Tetragonal GeP2Te4 from first principles

GeP2Te4 was modelled from GeSb2Se4 (I-4m2; itself made from GeSb2Te4 by substitution) by replacing Se by Te, then replacing Sb by P.

Method
The geometry is from PBEsol (VASP, 500 eV cutoff) under symmetry constraints. Values from the machine-learned potential PET-OMat-S follow a separate relaxation.

Computing times, on virtual CPUs of a shared server
Method | k-points | One run
PBEsol (VASP) | 9×9×9 | 2.4 min on 2 CPUs
PET-OMat-S | n/a | under 1 s on 1 CPU
One run is the wall time to compute the 7-atom cell from scratch, at fixed geometry with those k-points, plus any analysis of its bands, orbitals and charges, which differs between methods.

A machine-learned potential finds that this structure, once disturbed, distorts and gains at least 54 meV per atom. The density of states is a broadened average over interpolated bands, and can be 20% or more from the value at the Fermi level itself. The formation energy's elemental references include orthorhombic P.

Properties
Method | Formation energy (eV/atom) | Volume per atom (Å³) | Density of states at E_F (states/eV per atom)
PBEsol | 0.160 | 25.41 | 0.44
PET-OMat-S | 0.169 | 26.61 | n/a

It has no band gap in PBEsol, and the states at the Fermi level are mainly Te p.

Stability
At 0 K, PET-OMat-S finds it unstable, with imaginary vibration at the zone centre (down to 151i cm⁻¹). In PBEsol it is unstable against its elements.

Structure
{"space_group": "I-4m2 (No. 119)", "abc_angstrom": [5.608, 5.608, 11.313], "angles": [90, 90, 90], "sites": [["Ge", "2a", 0, 0, 0], ["Te", "4f", 0.5, 0, 0.0052], ["Te", "4e", 0, 0, 0.2562], ["P", "2b", 0, 0, 0.5], ["P", "2d", 0.5, 0, 0.25]]}